Relaxed structures: NaLiTa2O6

The Li and Ta atoms of NaLiTa2O6 were arranged in different patterns on the sites that they share. All patterns used one cell of 20 atoms with 6 of these sites, and the atoms and the lattice relaxed.

NaLiTa2O6 (R3), R3 order with 100% unlike pairs, relaxed in HSE06 (our DFT code):
{"group": "R3", "cell": {"a": 5.342, "c": 13.755}, "sites": [["Li", "3a", 0, 0, 0.4912], ["Na", "3a", 0, 0, 0.0175], ["O", "9b", 0.0035, 0.6028, 0.5415], ["O", "9b", 0.01, 0.4292, 0.044], ["Ta", "3a", 0, 0, 0.2786], ["Ta", "3a", 0, 0, 0.7819]]}

NaLiTa2O6 (R3), R3 order with 100% unlike pairs, relaxed in PBEsol (our DFT code):
{"group": "R3", "cell": {"a": 5.34, "c": 13.734}, "sites": [["Li", "3a", 0, 0, 0.5065], ["Na", "3a", 0, 0, 0.9817], ["O", "9b", 0.0643, 0.727, 0.7923], ["O", "9b", 0.0948, 0.3433, 0.2901], ["Ta", "3a", 0, 0, 0.2177], ["Ta", "3a", 0, 0, 0.7211]]}

NaLiTa2O6 (R3), R3 order with 100% unlike pairs, relaxed in r2SCAN (our DFT code):
{"group": "R3", "cell": {"a": 5.336, "c": 13.755}, "sites": [["Li", "3a", 0, 0, 0.5069], ["Na", "3a", 0, 0, 0.9839], ["O", "9b", 0.0633, 0.726, 0.7917], ["O", "9b", 0.0925, 0.3433, 0.2895], ["Ta", "3a", 0, 0, 0.2184], ["Ta", "3a", 0, 0, 0.7215]]}

NaLiTa2O6 (R3), R3 order with 100% unlike pairs, relaxed in SG4 (VASP):
{"group": "R3", "cell": {"a": 5.351, "c": 13.735}, "sites": [["Li", "3a", 0, 0, 0.506], ["Na", "3a", 0, 0, 0.9802], ["O", "9b", 0.065, 0.728, 0.7929], ["O", "9b", 0.0959, 0.343, 0.2906], ["Ta", "3a", 0, 0, 0.2172], ["Ta", "3a", 0, 0, 0.7206]]}

NaLiTa2O6 (R3), R3 order with 100% unlike pairs, relaxed in r2SCAN+D3(BJ) (our DFT code):
{"group": "R3", "cell": {"a": 5.313, "c": 13.711}, "sites": [["Li", "3a", 0, 0, 0.506], ["Na", "3a", 0, 0, 0.9842], ["O", "9b", 0.0598, 0.7221, 0.7918], ["O", "9b", 0.0905, 0.3435, 0.2897], ["Ta", "3a", 0, 0, 0.2182], ["Ta", "3a", 0, 0, 0.7215]]}

NaLiTa2O6 (R3), R3 order with 50% unlike pairs, relaxed in HSE06 (our DFT code):
{"group": "R3", "cell": {"a": 5.353, "c": 29.997}, "sites": [["Li", "3a", 0, 0, 0.1278], ["Li", "3a", 0, 0, 0.8543], ["Na", "3a", 0, 0, 0.0167], ["Na", "3a", 0, 0, 0.4939], ["O", "9b", 0.0049, 0.3772, 0.0546], ["O", "9b", 0.0238, 0.6091, 0.9717], ["O", "9b", 0.0293, 0.6284, 0.4699], ["O", "9b", 0.056, 0.3516, 0.232], ["Ta", "3a", 0, 0, 0.2559], ["Ta", "3a", 0, 0, 0.3632], ["Ta", "3a", 0, 0, 0.6079], ["Ta", "3a", 0, 0, 0.7698]]}

NaLiTa2O6 (R3), R3 order with 50% unlike pairs, relaxed in PBEsol (our DFT code):
{"group": "R3", "cell": {"a": 5.345, "c": 29.69}, "sites": [["Li", "3a", 0, 0, 0.1439], ["Li", "3a", 0, 0, 0.8745], ["Na", "3a", 0, 0, 0.5058], ["Na", "3a", 0, 0, 0.9846], ["O", "9b", 0.0192, 0.3852, 0.1021], ["O", "9b", 0.0403, 0.3374, 0.2782], ["O", "9b", 0.0666, 0.7063, 0.8625], ["O", "9b", 0.0806, 0.723, 0.3616], ["Ta", "3a", 0, 0, 0.2296], ["Ta", "3a", 0, 0, 0.3923], ["Ta", "3a", 0, 0, 0.6368], ["Ta", "3a", 0, 0, 0.745]]}

NaLiTa2O6 (R3), R3 order with 50% unlike pairs, relaxed in r2SCAN (our DFT code):
{"group": "R3", "cell": {"a": 5.341, "c": 29.63}, "sites": [["Li", "3a", 0, 0, 0.1249], ["Li", "3a", 0, 0, 0.8568], ["Na", "3a", 0, 0, 0.0145], ["Na", "3a", 0, 0, 0.4953], ["O", "9b", 0.0047, 0.3712, 0.055], ["O", "9b", 0.0244, 0.6133, 0.9715], ["O", "9b", 0.0269, 0.6278, 0.4711], ["O", "9b", 0.0505, 0.3526, 0.2311], ["Ta", "3a", 0, 0, 0.2543], ["Ta", "3a", 0, 0, 0.3636], ["Ta", "3a", 0, 0, 0.608], ["Ta", "3a", 0, 0, 0.7708]]}

NaLiTa2O6 (R3), R3 order with 50% unlike pairs, relaxed in SG4 (VASP):
{"group": "R3", "cell": {"a": 5.357, "c": 29.814}, "sites": [["Li", "3a", 0, 0, 0.1254], ["Li", "3a", 0, 0, 0.8553], ["Na", "3a", 0, 0, 0.0156], ["Na", "3a", 0, 0, 0.4937], ["O", "9b", 0.0041, 0.3742, 0.0551], ["O", "9b", 0.0243, 0.6098, 0.9719], ["O", "9b", 0.0273, 0.6267, 0.4707], ["O", "9b", 0.0527, 0.3526, 0.2316], ["Ta", "3a", 0, 0, 0.2556], ["Ta", "3a", 0, 0, 0.3631], ["Ta", "3a", 0, 0, 0.6077], ["Ta", "3a", 0, 0, 0.77]]}

NaLiTa2O6 (R3), R3 order with 50% unlike pairs, relaxed in r2SCAN+D3(BJ) (our DFT code):
{"group": "R3", "cell": {"a": 5.319, "c": 29.26}, "sites": [["Li", "3a", 0, 0, 0.1233], ["Li", "3a", 0, 0, 0.8582], ["Na", "3a", 0, 0, 0.0134], ["Na", "3a", 0, 0, 0.4955], ["O", "9b", 0.0043, 0.3676, 0.0553], ["O", "9b", 0.0248, 0.6256, 0.472], ["O", "9b", 0.0256, 0.6162, 0.9713], ["O", "9b", 0.0468, 0.3539, 0.2305], ["Ta", "3a", 0, 0, 0.2531], ["Ta", "3a", 0, 0, 0.3638], ["Ta", "3a", 0, 0, 0.608], ["Ta", "3a", 0, 0, 0.7715]]}

NaLiTa2O6 (R3), R3 order with 46% unlike pairs, relaxed in HSE06 (our DFT code):
{"group": "R3", "cell": {"a": 5.284, "c": 15.046}, "sites": [["Li", "3a", 0, 0, 0.728], ["Na", "3a", 0, 0, 0.0061], ["O", "9b", 0.0111, 0.635, 0.7943], ["O", "9b", 0.0709, 0.3473, 0.2747], ["Ta", "3a", 0, 0, 0.2153], ["Ta", "3a", 0, 0, 0.5178]]}

NaLiTa2O6 (R3), R3 order with 46% unlike pairs, relaxed in PBEsol (our DFT code):
{"group": "R3", "cell": {"a": 5.278, "c": 14.902}, "sites": [["Li", "3a", 0, 0, 0.7248], ["Na", "3a", 0, 0, 0.0056], ["O", "9b", 0.0123, 0.6368, 0.7937], ["O", "9b", 0.073, 0.3487, 0.2765], ["Ta", "3a", 0, 0, 0.2161], ["Ta", "3a", 0, 0, 0.5172]]}

NaLiTa2O6 (R3), R3 order with 46% unlike pairs, relaxed in r2SCAN (our DFT code):
{"group": "R3", "cell": {"a": 5.284, "c": 14.883}, "sites": [["Li", "3a", 0, 0, 0.7252], ["Na", "3a", 0, 0, 0.0064], ["O", "9b", 0.0118, 0.6365, 0.7936], ["O", "9b", 0.0708, 0.3482, 0.2762], ["Ta", "3a", 0, 0, 0.2167], ["Ta", "3a", 0, 0, 0.5167]]}

NaLiTa2O6 (R3), R3 order with 46% unlike pairs, relaxed in SG4 (VASP):
{"group": "R3", "cell": {"a": 5.286, "c": 14.979}, "sites": [["Li", "3a", 0, 0, 0.2747], ["Na", "3a", 0, 0, 0.9944], ["O", "9b", 0.0152, 0.4063, 0.0572], ["O", "9b", 0.0419, 0.6962, 0.5394], ["Ta", "3a", 0, 0, 0.4822], ["Ta", "3a", 0, 0, 0.7846]]}

NaLiTa2O6 (R3), R3 order with 46% unlike pairs, relaxed in r2SCAN+D3(BJ) (our DFT code):
{"group": "R3", "cell": {"a": 5.268, "c": 14.718}, "sites": [["Li", "3a", 0, 0, 0.2754], ["Na", "3a", 0, 0, 0.994], ["O", "9b", 0.0155, 0.4043, 0.0563], ["O", "9b", 0.0404, 0.6948, 0.5403], ["Ta", "3a", 0, 0, 0.4838], ["Ta", "3a", 0, 0, 0.7829]]}

NaLiTa2O6 (R3), R3 order with 23% unlike pairs, unstable to distortion according to a learned potential, relaxed in HSE06 (our DFT code):
{"group": "R3", "cell": {"a": 5.345, "c": 30.734}, "sites": [["Li", "3a", 0, 0, 0.1341], ["Li", "3a", 0, 0, 0.7396], ["Na", "3a", 0, 0, 0.0179], ["Na", "3a", 0, 0, 0.46], ["O", "9b", 0.0133, 0.3097, 0.3883], ["O", "9b", 0.0144, 0.6276, 0.4887], ["O", "9b", 0.0215, 0.6044, 0.9704], ["O", "9b", 0.0217, 0.3467, 0.2351], ["Ta", "3a", 0, 0, 0.2564], ["Ta", "3a", 0, 0, 0.3624], ["Ta", "3a", 0, 0, 0.6081], ["Ta", "3a", 0, 0, 0.8479]]}

NaLiTa2O6 (R3), R3 order with 23% unlike pairs, unstable to distortion according to a learned potential, relaxed in PBEsol (our DFT code):
{"group": "R3", "cell": {"a": 5.329, "c": 29.852}, "sites": [["Li", "3a", 0, 0, 0.2552], ["Li", "3a", 0, 0, 0.8758], ["Na", "3a", 0, 0, 0.5368], ["Na", "3a", 0, 0, 0.9843], ["O", "9b", 0.003, 0.3165, 0.4324], ["O", "9b", 0.0292, 0.3583, 0.2755], ["O", "9b", 0.0607, 0.7184, 0.8466], ["O", "9b", 0.0825, 0.7253, 0.3619], ["Ta", "3a", 0, 0, 0.1525], ["Ta", "3a", 0, 0, 0.3913], ["Ta", "3a", 0, 0, 0.6356], ["Ta", "3a", 0, 0, 0.745]]}

NaLiTa2O6 (R3), R3 order with 23% unlike pairs, unstable to distortion according to a learned potential, relaxed in r2SCAN (our DFT code):
{"group": "R3", "cell": {"a": 5.33, "c": 29.92}, "sites": [["Li", "3a", 0, 0, 0.1245], ["Li", "3a", 0, 0, 0.7448], ["Na", "3a", 0, 0, 0.0158], ["Na", "3a", 0, 0, 0.4626], ["O", "9b", 0.0039, 0.3081, 0.3911], ["O", "9b", 0.0099, 0.617, 0.4867], ["O", "9b", 0.02, 0.3492, 0.2344], ["O", "9b", 0.0232, 0.6096, 0.9714], ["Ta", "3a", 0, 0, 0.255], ["Ta", "3a", 0, 0, 0.3646], ["Ta", "3a", 0, 0, 0.6091], ["Ta", "3a", 0, 0, 0.8471]]}

NaLiTa2O6 (R3), R3 order with 23% unlike pairs, unstable to distortion according to a learned potential, relaxed in SG4 (VASP):
{"group": "R3", "cell": {"a": 5.341, "c": 29.98}, "sites": [["Li", "3a", 0, 0, 0.1251], ["Li", "3a", 0, 0, 0.7445], ["Na", "3a", 0, 0, 0.0157], ["Na", "3a", 0, 0, 0.4627], ["O", "9b", 0.0053, 0.3086, 0.3909], ["O", "9b", 0.0093, 0.616, 0.4871], ["O", "9b", 0.0195, 0.3505, 0.2344], ["O", "9b", 0.0241, 0.6076, 0.9712], ["Ta", "3a", 0, 0, 0.2552], ["Ta", "3a", 0, 0, 0.3639], ["Ta", "3a", 0, 0, 0.6084], ["Ta", "3a", 0, 0, 0.8478]]}

NaLiTa2O6 (R3), R3 order with 23% unlike pairs, unstable to distortion according to a learned potential, relaxed in r2SCAN+D3(BJ) (our DFT code):
{"group": "R3", "cell": {"a": 5.309, "c": 29.471}, "sites": [["Li", "3a", 0, 0, 0.2536], ["Li", "3a", 0, 0, 0.8791], ["Na", "3a", 0, 0, 0.536], ["Na", "3a", 0, 0, 0.985], ["O", "9b", 0.001, 0.3152, 0.4326], ["O", "9b", 0.0257, 0.3585, 0.2745], ["O", "9b", 0.0614, 0.7209, 0.8473], ["O", "9b", 0.0786, 0.7203, 0.3617], ["Ta", "3a", 0, 0, 0.1531], ["Ta", "3a", 0, 0, 0.3904], ["Ta", "3a", 0, 0, 0.6346], ["Ta", "3a", 0, 0, 0.7459]]}
